Relaxed structures: Ba6NO3F2

Films of Ba6NO3F2 with (010) faces were cut to different thicknesses. Each has the bulk's composition, and bare surfaces. Indices refer to the conventional cell of the ordered crystal (C2/m). On the hexagonal axes of the simpler crystal in which N and F aren't told apart, (010) is of the type {11-20}. The in-plane lattice was held at the bulk's, and all atoms relaxed.

Ba6NO3F2 (C2/m), relaxed in r2SCAN+D3(BJ)-ATM:
{"group": "C2/m", "cell": {"a": 6.799, "b": 11.812, "c": 6.831, "beta": 109.74}, "sites": [["Ba", "4i", 0.2384, 0.5, 0.247], ["Ba", "8j", 0.2465, 0.34, 0.7629], ["F", "4h", 0, 0.1694, 0.5], ["N", "2d", 0, 0.5, 0.5], ["O", "2a", 0, 0, 0], ["O", "4g", 0, 0.3408, 0]]}

The (010) surface of Ba6NO3F2 (C2/m), 5.9 Å film, relaxed in r2SCAN:
12
Lattice="6.8552 0.0043 0 -2.31 6.4185 0 0 0 16.989" pbc="T T F"
Ba 4.802 1.412 6.59
Ba -0.256 5.01 6.59
F 2.273 3.211 6.667
O 0 0 6.881
N 3.428 0.002 8.495
Ba 1.172 1.673 8.495
O -1.155 3.209 8.495
Ba 3.373 4.749 8.495
O 0 0 10.108
F 2.273 3.211 10.322
Ba 4.802 1.412 10.399
Ba -0.256 5.01 10.399

The (010) surface of Ba6NO3F2 (C2/m), 5.9 Å film, relaxed in PBEsol:
12
Lattice="6.7808 0.0002 0 -2.2887 6.3513 0 0 0 16.989" pbc="T T F"
Ba 4.749 1.397 6.608
Ba -0.257 4.954 6.608
F 2.246 3.176 6.666
O 0 0 6.897
N 3.39 0 8.495
Ba 1.164 1.661 8.495
O -1.144 3.176 8.495
Ba 3.328 4.69 8.495
O 0 0 10.092
F 2.246 3.176 10.323
Ba 4.749 1.397 10.381
Ba -0.257 4.954 10.381

The (010) surface of Ba6NO3F2 (C2/m), 5.9 Å film, relaxed in r2SCAN+D3(BJ)-ATM:
12
Lattice="6.8304 0.0041 0 -2.3018 6.3983 0 0 0 16.989" pbc="T T F"
Ba 4.779 1.412 6.587
Ba -0.25 4.99 6.587
F 2.264 3.201 6.659
O 0 0 6.88
N 3.415 0.002 8.495
Ba 1.167 1.668 8.495
O -1.151 3.199 8.495
Ba 3.361 4.734 8.495
O 0 0 10.11
F 2.264 3.201 10.33
Ba 4.779 1.412 10.402
Ba -0.25 4.99 10.402

The (010) surface of Ba6NO3F2 (C2/m), 11.7 Å film, relaxed in r2SCAN:
24
Lattice="6.8552 0.0043 0 -2.31 6.4185 0 0 0 22.8568" pbc="T T F"
Ba 4.743 1.471 6.514
Ba -0.198 4.952 6.514
F 2.273 3.211 6.763
O 0 0 7.005
N 3.428 0.002 8.211
O -1.155 3.209 8.33
Ba 1.173 1.596 8.466
Ba 3.372 4.827 8.466
Ba 4.705 1.567 10.322
Ba -0.16 4.856 10.322
O 0 0 10.558
F 2.273 3.211 10.609
F 3.428 0.002 12.248
O -1.155 3.209 12.299
Ba 0.995 1.647 12.535
Ba 3.55 4.776 12.535
Ba 4.527 1.618 14.391
Ba 0.018 4.805 14.391
O 0 0 14.527
N 2.273 3.211 14.646
O -1.155 3.209 15.852
F 3.428 0.002 16.093
Ba 0.957 1.743 16.343
Ba 3.588 4.68 16.343

The (010) surface of Ba6NO3F2 (C2/m), 11.7 Å film, relaxed in PBEsol:
24
Lattice="6.7808 0.0002 0 -2.2887 6.3513 0 0 0 22.8568" pbc="T T F"
Ba 4.691 1.464 6.585
Ba -0.199 4.888 6.585
F 2.246 3.176 6.786
O 0 0 7.033
N 3.39 0 8.227
O -1.144 3.176 8.342
Ba 1.162 1.579 8.501
Ba 3.33 4.772 8.501
Ba 4.652 1.549 10.351
Ba -0.16 4.802 10.351
O 0 0 10.55
F 2.246 3.176 10.618
F 3.39 0 12.239
O -1.144 3.176 12.307
Ba 0.985 1.627 12.506
Ba 3.507 4.725 12.506
Ba 4.474 1.597 14.355
Ba 0.018 4.755 14.355
O 0 0 14.515
N 2.246 3.176 14.63
O -1.144 3.176 15.824
F 3.39 0 16.071
Ba 0.946 1.712 16.272
Ba 3.546 4.639 16.272

The (010) surface of Ba6NO3F2 (C2/m), 11.7 Å film, relaxed in r2SCAN+D3(BJ)-ATM:
24
Lattice="6.8304 0.0041 0 -2.3018 6.3983 0 0 0 22.8568" pbc="T T F"
Ba 4.722 1.469 6.521
Ba -0.194 4.933 6.521
F 2.264 3.201 6.763
O 0 0 7.008
N 3.415 0.002 8.218
O -1.151 3.199 8.333
Ba 1.168 1.592 8.477
Ba 3.361 4.811 8.477
Ba 4.684 1.564 10.326
Ba -0.156 4.838 10.326
O 0 0 10.556
F 2.264 3.201 10.612
F 3.415 0.002 12.245
O -1.151 3.199 12.301
Ba 0.995 1.639 12.531
Ba 3.533 4.763 12.531
Ba 4.511 1.612 14.38
Ba 0.017 4.791 14.38
O 0 0 14.524
N 2.264 3.201 14.638
O -1.151 3.199 15.848
F 3.415 0.002 16.094
Ba 0.957 1.734 16.336
Ba 3.571 4.668 16.336

The (010) surface of Ba6NO3F2 (C2/m), 17.6 Å film, relaxed in r2SCAN:
36
Lattice="6.8552 0.0043 0 -2.31 6.4185 0 0 0 28.7246" pbc="T T F"
Ba 4.742 1.47 6.495
Ba -0.197 4.953 6.495
F 2.273 3.211 6.716
O 0 0 6.944
N 3.428 0.002 8.196
O -1.155 3.209 8.328
Ba 1.17 1.594 8.428
Ba 3.376 4.829 8.428
Ba 4.715 1.564 10.319
Ba -0.17 4.859 10.319
O 0 0 10.418
F 2.273 3.211 10.513
F 3.428 0.002 12.303
O -1.155 3.209 12.383
Ba 1.051 1.625 12.481
Ba 3.495 4.798 12.481
O 0 0 14.362
Ba 4.562 1.695 14.362
N 2.273 3.211 14.362
Ba -0.017 4.728 14.362
Ba 1.051 1.625 16.244
Ba 3.495 4.798 16.244
O -1.155 3.209 16.342
F 3.428 0.002 16.421
F 2.273 3.211 18.212
O 0 0 18.306
Ba 4.715 1.564 18.406
Ba -0.17 4.859 18.406
Ba 1.17 1.594 20.297
Ba 3.376 4.829 20.297
O -1.155 3.209 20.397
N 3.428 0.002 20.529
O 0 0 21.781
F 2.273 3.211 22.009
Ba 4.742 1.47 22.23
Ba -0.197 4.953 22.23

The (010) surface of Ba6NO3F2 (C2/m), 17.6 Å film, relaxed in PBEsol:
36
Lattice="6.7808 0.0002 0 -2.2887 6.3513 0 0 0 28.7246" pbc="T T F"
Ba 4.691 1.464 6.598
Ba -0.199 4.887 6.598
F 2.246 3.176 6.769
O 0 0 7.008
N 3.39 0 8.239
O -1.144 3.176 8.374
Ba 1.161 1.577 8.498
Ba 3.331 4.775 8.498
O 0 0 10.435
Ba 4.665 1.547 10.383
Ba -0.173 4.804 10.383
F 2.246 3.176 10.553
F 3.39 0 12.323
O -1.144 3.176 12.401
Ba 1.041 1.606 12.502
Ba 3.451 4.745 12.502
O 0 0 14.362
Ba 4.515 1.67 14.362
N 2.246 3.176 14.362
Ba -0.023 4.681 14.362
Ba 1.041 1.606 16.222
Ba 3.451 4.745 16.222
O -1.144 3.176 16.324
F 3.39 0 16.401
F 2.246 3.176 18.171
O 0 0 18.289
Ba 4.665 1.547 18.342
Ba -0.173 4.804 18.342
Ba 1.161 1.577 20.227
Ba 3.331 4.775 20.227
O -1.144 3.176 20.351
N 3.39 0 20.486
O 0 0 21.716
F 2.246 3.176 21.955
Ba 4.691 1.464 22.126
Ba -0.199 4.887 22.126

The (010) surface of Ba6NO3F2 (C2/m), 17.6 Å film, relaxed in r2SCAN+D3(BJ)-ATM:
36
Lattice="6.8304 0.0041 0 -2.3018 6.3983 0 0 0 28.7246" pbc="T T F"
Ba 4.721 1.47 6.511
Ba -0.192 4.933 6.511
F 2.264 3.201 6.722
O 0 0 6.955
N 3.415 0.002 8.212
O -1.151 3.199 8.339
Ba 1.165 1.59 8.446
Ba 3.364 4.813 8.446
Ba 4.694 1.562 10.333
Ba -0.165 4.841 10.333
O 0 0 10.425
F 2.264 3.201 10.523
F 3.415 0.002 12.31
O -1.151 3.199 12.386
Ba 1.049 1.618 12.485
Ba 3.48 4.784 12.485
O 0 0 14.362
Ba 4.546 1.686 14.362
N 2.264 3.201 14.362
Ba -0.017 4.716 14.362
Ba 1.049 1.618 16.24
Ba 3.48 4.784 16.24
O -1.151 3.199 16.338
F 3.415 0.002 16.414
F 2.264 3.201 18.201
O 0 0 18.3
Ba 4.694 1.562 18.391
Ba -0.165 4.841 18.391
Ba 1.165 1.59 20.278
Ba 3.364 4.813 20.278
O -1.151 3.199 20.386
N 3.415 0.002 20.513
O 0 0 21.77
F 2.264 3.201 22.002
Ba 4.721 1.47 22.214
Ba -0.192 4.933 22.214
